Relaxed structures: PdAl3

In PdAl3, one Al atom in 36 (3-fold site) was replaced by Si or Zn. All runs used one cell of 48 atoms, in which the atoms and the lattice relaxed.

PdAl3 (P21/m), relaxed in PBEsol:
{"group": "P2_1/m", "cell": {"a": 3.237, "b": 8.25, "c": 4.93, "beta": 107.79}, "sites": [["Al", "2e", 0.0537, 0.75, 0.0887], ["Al", "4f", 0.3609, 0.5358, 0.7308], ["Pd", "2e", 0.233, 0.25, 0.4731]]}

PdAl3 (P21/m), relaxed in r2SCAN:
{"group": "P2_1/m", "cell": {"a": 3.204, "b": 8.266, "c": 4.949, "beta": 107.49}, "sites": [["Al", "2e", 0.0504, 0.75, 0.0831], ["Al", "4f", 0.3612, 0.5347, 0.7316], ["Pd", "2e", 0.2341, 0.25, 0.4764]]}

PdAl3 (P21/m), relaxed in HSE06:
{"group": "P2_1/m", "cell": {"a": 3.254, "b": 8.3, "c": 4.907, "beta": 107.45}, "sites": [["Al", "2e", 0.0651, 0.75, 0.0921], ["Al", "4f", 0.3598, 0.5362, 0.7305], ["Pd", "2e", 0.2265, 0.25, 0.4704]]}

PdAl3 (P21/m), relaxed in HISS:
{"group": "P2_1/m", "cell": {"a": 3.227, "b": 8.295, "c": 4.895, "beta": 107.15}, "sites": [["Al", "2e", 0.0687, 0.75, 0.0908], ["Al", "4f", 0.3596, 0.5358, 0.7308], ["Pd", "2e", 0.2244, 0.25, 0.4712]]}

Si substituting for Al (3-fold site) in PdAl3 (P21/m), 1 in 36, relaxed in PBEsol:
48
Lattice="-1.8165 8.2446 -4.6851 1.8165 8.2446 4.6851 9.7159 0 -0.0269" pbc="T T T"
Al 6.346 7.938 -3.464
Al -0.086 7.935 -3.414
Al 3.136 7.969 -3.436
Pd 1.549 6.183 -2.466
Pd 4.724 6.183 -2.473
Pd 7.975 6.183 -2.505
Pd 6.377 10.297 -2.259
Pd -0.05 10.315 -2.209
Pd 3.18 10.324 -2.22
Al 1.562 3.819 -1.269
Al 4.777 3.842 -1.253
Al 8.018 3.818 -1.32
Al 1.562 8.548 -1.269
Al 4.777 8.525 -1.253
Al 8.018 8.549 -1.32
Al 4.799 12.085 -1.28
Al 8.016 12.069 -1.295
Al 1.523 12.094 -1.237
Al -0.068 6.183 -0.446
Al 3.169 6.183 -0.388
Al 6.423 6.183 -0.434
Al 3.188 14.428 -0.442
Al 6.409 14.428 -0.419
Si 9.539 14.428 -0.442
Al 9.801 2.047 0.401
Al 3.324 2.062 0.414
Al 6.532 2.067 0.378
Al 3.324 10.305 0.414
Al 6.532 10.299 0.378
Al 9.801 10.32 0.401
Al 1.669 4.397 1.245
Al 8.186 4.396 1.206
Al 1.669 7.97 1.245
Al 8.186 7.971 1.206
Al 4.953 12.642 1.249
Al 8.162 12.673 1.221
Al 4.914 4.458 1.286
Al 4.914 7.909 1.286
Al 1.73 12.677 1.272
Pd 6.609 6.183 2.196
Pd 9.761 6.183 2.171
Pd 3.221 6.183 2.262
Pd 8.194 10.314 2.426
Pd 1.767 10.296 2.476
Pd 4.996 10.288 2.465
Al 3.34 8.517 3.448
Al 6.616 8.527 3.405
Al 9.833 8.542 3.391

Si substituting for Al (3-fold site) in PdAl3 (P21/m), 1 in 36, relaxed in r2SCAN:
48
Lattice="-1.8071 8.2712 -4.7119 1.8071 8.2712 4.7119 9.6141 0 -0.0071" pbc="T T T"
Al 3.1 8.006 -3.451
Al 6.273 7.971 -3.475
Al -0.078 7.979 -3.43
Pd 1.522 6.203 -2.46
Pd 4.664 6.203 -2.46
Pd 7.89 6.203 -2.494
Pd 6.308 10.329 -2.275
Pd -0.046 10.354 -2.226
Pd 3.151 10.356 -2.24
Al 1.546 3.839 -1.263
Al 7.93 3.839 -1.31
Al 1.546 8.568 -1.263
Al 7.93 8.568 -1.31
Al 4.746 12.134 -1.274
Al 7.917 12.119 -1.284
Al 4.723 3.866 -1.246
Al 4.723 8.541 -1.246
Al 1.514 12.14 -1.232
Al -0.073 6.203 -0.425
Al 3.129 6.203 -0.354
Al 6.353 6.203 -0.403
Al 3.161 14.475 -0.408
Al 6.324 14.475 -0.386
Si 9.393 14.475 -0.401
Al 3.297 2.071 0.399
Al 6.468 2.071 0.364
Al 9.709 2.054 0.402
Al 3.297 10.336 0.399
Al 6.468 10.336 0.364
Al 9.709 10.353 0.402
Al 8.103 4.401 1.219
Al 8.103 8.006 1.219
Al 8.08 12.707 1.237
Al 1.657 4.401 1.254
Al 4.86 4.462 1.297
Al 4.86 7.945 1.297
Al 1.657 8.006 1.254
Al 1.729 12.699 1.282
Al 4.907 12.673 1.261
Pd 6.535 6.203 2.226
Pd 9.653 6.203 2.212
Pd 3.183 6.203 2.309
Pd 8.115 10.349 2.437
Pd 1.761 10.324 2.486
Pd 4.958 10.322 2.472
Al 6.553 8.544 3.438
Al 9.724 8.559 3.428
Al 3.321 8.538 3.48

Si substituting for Al (3-fold site) in PdAl3 (P21/m), 1 in 36, relaxed in HSE06:
48
Lattice="-1.8596 8.2837 -4.6871 1.8596 8.2837 4.6871 9.7719 0 0.0408" pbc="T T T"
Al -0.095 7.971 -3.397
Al 3.141 8.006 -3.405
Al 6.365 7.974 -3.418
Pd 1.532 6.213 -2.457
Pd 7.982 6.213 -2.453
Pd 4.715 6.213 -2.444
Pd 6.41 10.341 -2.206
Pd -0.037 10.367 -2.19
Pd 3.211 10.372 -2.182
Al 1.562 3.832 -1.255
Al 8.051 3.83 -1.27
Al 1.562 8.593 -1.255
Al 8.051 8.595 -1.27
Al 4.787 3.862 -1.215
Al 4.787 8.563 -1.215
Al 4.814 12.141 -1.248
Al 8.045 12.119 -1.246
Al 1.519 12.15 -1.218
Al -0.11 6.213 -0.47
Al 3.144 6.213 -0.372
Al 6.42 6.213 -0.401
Al 3.16 14.497 -0.433
Al 6.397 14.497 -0.39
Si 9.504 14.497 -0.398
Al 6.611 2.069 0.43
Al 6.611 10.356 0.43
Al 3.393 2.077 0.455
Al 9.908 2.057 0.49
Al 3.393 10.348 0.455
Al 9.908 10.368 0.49
Al 1.692 4.416 1.257
Al 8.248 4.416 1.255
Al 4.949 4.485 1.326
Al 4.949 7.941 1.326
Al 1.692 8.009 1.257
Al 8.248 8.01 1.255
Al 1.765 12.739 1.29
Al 5.001 12.703 1.282
Al 8.224 12.735 1.27
Pd 6.644 6.213 2.227
Pd 9.805 6.213 2.217
Pd 3.218 6.213 2.285
Pd 1.822 10.342 2.497
Pd 5.071 10.338 2.505
Pd 8.27 10.369 2.481
Al 6.674 8.569 3.44
Al 9.905 8.59 3.441
Al 3.378 8.559 3.469

Zn substituting for Al (3-fold site) in PdAl3 (P21/m), 1 in 36, relaxed in PBEsol:
48
Lattice="-1.7542 8.2489 -4.6713 1.7542 8.2489 4.6713 9.6816 0 -0.139" pbc="T T T"
Al 3.132 7.948 -3.482
Al 6.392 7.935 -3.521
Al -0.123 7.941 -3.436
Pd 4.761 6.187 -2.551
Pd 1.525 6.187 -2.508
Pd 7.997 6.187 -2.523
Pd 3.156 10.311 -2.273
Pd 6.407 10.313 -2.301
Pd -0.064 10.317 -2.222
Al 8.025 3.824 -1.363
Al 8.025 8.549 -1.363
Al 8.031 12.098 -1.376
Al 1.557 3.829 -1.299
Al 4.799 3.824 -1.344
Al 1.557 8.545 -1.299
Al 4.799 8.549 -1.344
Al 1.559 12.097 -1.294
Al 4.79 12.074 -1.334
Al 3.199 6.187 -0.473
Al 6.41 6.187 -0.497
Al 3.172 14.436 -0.472
Al 6.447 14.436 -0.517
Al -0.01 6.187 -0.403
Zn -0.017 14.436 -0.381
Al 9.707 2.047 0.275
Al 6.496 2.052 0.333
Al 6.496 10.322 0.333
Al 9.707 10.326 0.275
Al 3.242 2.057 0.361
Al 3.242 10.316 0.361
Al 1.661 4.418 1.229
Al 4.885 4.415 1.187
Al 8.118 4.419 1.162
Al 1.661 7.955 1.229
Al 4.885 7.959 1.187
Al 8.118 7.955 1.162
Al 1.631 12.682 1.235
Al 4.887 12.674 1.189
Al 8.146 12.688 1.15
Pd 3.285 6.187 2.146
Pd 6.507 6.187 2.132
Pd 9.754 6.187 2.066
Pd 1.69 10.306 2.45
Pd 4.911 10.311 2.398
Pd 8.161 10.31 2.37
Al 6.545 8.549 3.337
Al 9.785 8.524 3.296
Al 3.313 8.526 3.378

Zn substituting for Al (3-fold site) in PdAl3 (P21/m), 1 in 36, relaxed in r2SCAN:
48
Lattice="-1.736 8.2716 -4.6961 1.736 8.2716 4.6961 9.5865 0 -0.1417" pbc="T T T"
Al -0.12 7.978 -3.458
Al 3.099 7.979 -3.506
Al 6.331 7.964 -3.544
Pd 4.71 6.204 -2.553
Pd 1.507 6.204 -2.506
Pd 7.925 6.204 -2.522
Pd 3.13 10.337 -2.303
Pd 6.341 10.34 -2.332
Pd -0.061 10.348 -2.247
Al 7.948 3.841 -1.369
Al 7.948 8.566 -1.369
Al 7.944 12.136 -1.381
Al 1.542 3.846 -1.299
Al 4.753 3.846 -1.349
Al 1.542 8.561 -1.299
Al 4.753 8.562 -1.349
Al 1.553 12.134 -1.297
Al 4.743 12.115 -1.338
Al 6.347 6.204 -0.48
Al 6.378 14.475 -0.495
Al -0.006 6.204 -0.375
Al 3.168 6.204 -0.447
Zn -0.014 14.475 -0.36
Al 3.145 14.475 -0.446
Al 9.61 2.05 0.249
Al 9.61 10.358 0.249
Al 3.209 2.068 0.335
Al 6.431 2.061 0.305
Al 3.209 10.34 0.335
Al 6.431 10.346 0.305
Al 1.644 4.424 1.236
Al 4.839 4.418 1.186
Al 8.035 4.422 1.16
Al 1.644 7.984 1.236
Al 4.839 7.99 1.186
Al 8.035 7.985 1.16
Al 1.616 12.701 1.238
Al 4.835 12.7 1.19
Al 8.067 12.715 1.152
Pd 9.652 6.204 2.093
Pd 3.259 6.204 2.175
Pd 6.439 6.204 2.156
Pd 1.675 10.331 2.449
Pd 4.866 10.342 2.393
Pd 8.077 10.339 2.365
Al 9.68 8.543 3.316
Al 3.289 8.545 3.399
Al 6.479 8.564 3.358

Zn substituting for Al (3-fold site) in PdAl3 (P21/m), 1 in 36, relaxed in HSE06:
48
Lattice="-1.7749 8.294 -4.6675 1.7749 8.294 4.6675 9.7357 0 -0.1162" pbc="T T T"
Al 3.142 7.987 -3.467
Al 6.418 7.972 -3.496
Al -0.126 7.982 -3.426
Pd 1.519 6.22 -2.508
Pd 4.765 6.22 -2.545
Pd 8.029 6.22 -2.503
Pd 3.183 10.366 -2.252
Pd 6.447 10.369 -2.273
Pd -0.059 10.373 -2.208
Al 8.066 12.158 -1.356
Al 1.563 3.843 -1.293
Al 4.823 3.84 -1.333
Al 8.064 3.842 -1.345
Al 1.563 8.598 -1.293
Al 4.823 8.601 -1.333
Al 8.064 8.599 -1.345
Al 4.813 12.135 -1.322
Al 1.568 12.155 -1.291
Al 3.197 6.22 -0.477
Al 6.423 6.22 -0.496
Al 3.167 14.514 -0.474
Al 6.463 14.514 -0.514
Al -0.028 6.22 -0.413
Zn -0.033 14.514 -0.397
Al 9.779 2.057 0.308
Al 9.779 10.384 0.308
Al 3.282 2.068 0.381
Al 6.553 2.064 0.359
Al 3.282 10.373 0.381
Al 6.553 10.377 0.359
Al 4.92 4.441 1.196
Al 8.164 4.447 1.18
Al 1.674 4.45 1.236
Al 1.674 7.991 1.236
Al 4.92 8 1.196
Al 8.164 7.993 1.18
Al 4.917 12.748 1.2
Al 1.649 12.753 1.241
Al 8.193 12.763 1.172
Pd 3.309 6.22 2.13
Pd 6.533 6.22 2.134
Pd 9.794 6.22 2.069
Pd 4.958 10.369 2.416
Pd 8.222 10.366 2.395
Pd 1.716 10.362 2.459
Al 6.588 8.6 3.345
Al 9.841 8.577 3.312
Al 3.342 8.58 3.377

Zn substituting for Al (3-fold site) in PdAl3 (P21/m), 1 in 36, relaxed in HISS:
48
Lattice="-1.7616 8.2912 -4.6625 1.7616 8.2912 4.6625 9.661 0 -0.1155" pbc="T T T"
Al 3.118 7.986 -3.465
Al 6.368 7.972 -3.493
Al -0.126 7.98 -3.426
Pd 1.507 6.218 -2.501
Pd 4.728 6.218 -2.537
Pd 7.968 6.218 -2.496
Pd 3.158 10.363 -2.255
Pd 6.397 10.365 -2.275
Pd -0.059 10.369 -2.211
Al 8.005 12.154 -1.352
Al 1.551 3.843 -1.291
Al 4.786 3.841 -1.329
Al 8.001 3.842 -1.342
Al 1.551 8.594 -1.291
Al 4.786 8.596 -1.329
Al 8.001 8.595 -1.342
Al 4.776 12.133 -1.32
Al 1.554 12.153 -1.288
Al 3.176 6.218 -0.468
Al 6.377 6.218 -0.487
Al 3.146 14.51 -0.467
Al 6.416 14.51 -0.506
Al -0.024 6.218 -0.404
Zn -0.029 14.51 -0.387
Al 9.702 2.057 0.301
Al 9.702 10.38 0.301
Al 3.252 2.067 0.372
Al 6.5 2.063 0.351
Al 3.252 10.37 0.372
Al 6.5 10.373 0.351
Al 1.661 4.446 1.234
Al 4.882 4.439 1.195
Al 8.103 4.444 1.178
Al 1.661 7.991 1.234
Al 4.882 7.998 1.195
Al 8.103 7.993 1.178
Al 1.635 12.748 1.237
Al 4.88 12.742 1.197
Al 8.13 12.756 1.169
Pd 3.281 6.218 2.134
Pd 6.485 6.218 2.136
Pd 9.722 6.218 2.074
Pd 4.919 10.365 2.408
Pd 8.158 10.363 2.388
Pd 1.703 10.359 2.452
Al 6.538 8.595 3.343
Al 9.766 8.574 3.311
Al 3.316 8.575 3.375
